Hexagonal FePtNi2 from first principles

The starting structure is that of Ni (P6_3/mmc), with 1/4 of the Ni replaced by Pt and 1/4 of the Ni replaced by Fe in one ordered arrangement.

Method
PBE: plane-wave DFT (VASP), gave the structure
SevenNet-l3i5: machine-learned potential, relaxed for itself

Computing times, on virtual CPUs of a shared server
Method | k-points | One run
PBE (VASP) | 17×17×5 | 2.9 min on 1 CPU
SevenNet-l3i5 | n/a | under 1 s on 1 CPU
One run is the wall time to compute the 4-atom cell from scratch, at fixed geometry with those k-points, plus any analysis of its bands, orbitals and charges, which differs between methods.

The density of states is a broadened average over interpolated bands, and can be 20% or more from the value at the Fermi level itself. The Fermi velocity is from interpolated bands, which at times puts it 10 to 20% too low. Bulk FePtNi2 was computed with parallel spins. At its relaxed geometry under PBE, the lower of two antiparallel starts ends within 15 meV per magnetic atom, so the true order is left open.

Structure
data_FePtNi2
_symmetry_space_group_name_H-M 'P-6m2'
_symmetry_Int_Tables_number 187
_cell_length_a 2.637
_cell_length_b 2.637
_cell_length_c 8.385
_cell_angle_alpha 90
_cell_angle_beta 90
_cell_angle_gamma 120
loop_
_atom_site_label
_atom_site_fract_x
_atom_site_fract_y
_atom_site_fract_z
Fe1 0.6667 0.3333 0.5
Ni1 0.3333 0.6667 0.2659
Pt1 0.6667 0.3333 0

Properties
Property | Method and value
Formation energy (eV/atom) | PBE gives −0.015, SevenNet-l3i5 gives 0.031
Spin moment per atom (μB) | PBE gives 1.06
Volume per atom (Å³) | PBE gives 12.62, SevenNet-l3i5 gives 12.59
Bulk modulus (GPa) | SevenNet-l3i5 gives 161
Density of states at E_F (states/eV per atom) | PBE gives 1.06
Mean Fermi velocity (10⁵ m/s) | PBE gives 3.0

It has no band gap in PBE.

Stability
At 0 K, SevenNet-l3i5 finds no imaginary vibration in a supercell of 64 atoms.